Relaxed structures: In2GaAl5N8

One point defect at a time was put into In2GaAl5N8: Al vacancy (site 4 of 5); In-on-Al antisite (site 5 of 5); In vacancy (site 2 of 2). The perfect cell has 48 atoms. Its lattice was held, and the atoms relaxed.

A neutral Al vacancy (site 4 of 5) in In2GaAl5N8 (P3m1), 48-atom cell, spin-polarized, relaxed in PBE (VASP):
{"group": "P31m", "cell": {"a": 5.614, "c": 21.192}, "sites": [["Al", "1a", 0, 0, 0.1207], ["Al", "2b", "1/3", "2/3", 0.1219], ["Al", "2b", "1/3", "2/3", 0.8902], ["Al", "3c", 0, 0.6641, 0.0054], ["Al", "3c", 0, 0.6672, 0.5014], ["Al", "3c", 0, 0.6673, 0.2375], ["Ga", "1a", 0, 0, 0.6226], ["Ga", "2b", "1/3", "2/3", 0.6216], ["In", "1a", 0, 0, 0.3706], ["In", "2b", "1/3", "2/3", 0.3707], ["In", "3c", 0, 0.6641, 0.7589], ["N", "1a", 0, 0, 0.2112], ["N", "1a", 0, 0, 0.4744], ["N", "1a", 0, 0, 0.7152], ["N", "1a", 0, 0, 0.9897], ["N", "2b", "1/3", "2/3", 0.2118], ["N", "2b", "1/3", "2/3", 0.4746], ["N", "2b", "1/3", "2/3", 0.7123], ["N", "2b", "1/3", "2/3", 0.9797], ["N", "3c", 0, 0.6005, 0.857], ["N", "3c", 0, 0.6647, 0.096], ["N", "3c", 0, 0.6667, 0.3268], ["N", "3c", 0, 0.6679, 0.5908]]}

A neutral In-on-Al antisite (site 5 of 5) in In2GaAl5N8 (P3m1), 48-atom cell, relaxed in PBE (VASP):
{"group": "P31m", "cell": {"a": 5.614, "c": 21.192}, "sites": [["Al", "1a", 0, 0, 0.2393], ["Al", "1a", 0, 0, 0.5017], ["Al", "2b", "1/3", "2/3", 0.005], ["Al", "2b", "1/3", "2/3", 0.2413], ["Al", "2b", "1/3", "2/3", 0.5018], ["Al", "3c", 0, 0.3371, 0.125], ["Al", "3c", 0, 0.3414, 0.8853], ["Ga", "3c", 0, 0.3321, 0.6212], ["In", "1a", 0, 0, 0.003], ["In", "1a", 0, 0, 0.7576], ["In", "2b", "1/3", "2/3", 0.7543], ["In", "3c", 0, 0.3321, 0.372], ["N", "1a", 0, 0, 0.1041], ["N", "1a", 0, 0, 0.328], ["N", "1a", 0, 0, 0.5908], ["N", "1a", 0, 0, 0.8628], ["N", "2b", "1/3", "2/3", 0.0955], ["N", "2b", "1/3", "2/3", 0.3294], ["N", "2b", "1/3", "2/3", 0.5913], ["N", "2b", "1/3", "2/3", 0.8574], ["N", "3c", 0, 0.33, 0.7126], ["N", "3c", 0, 0.3333, 0.4758], ["N", "3c", 0, 0.3367, 0.2141], ["N", "3c", 0, 0.3693, 0.9741]]}
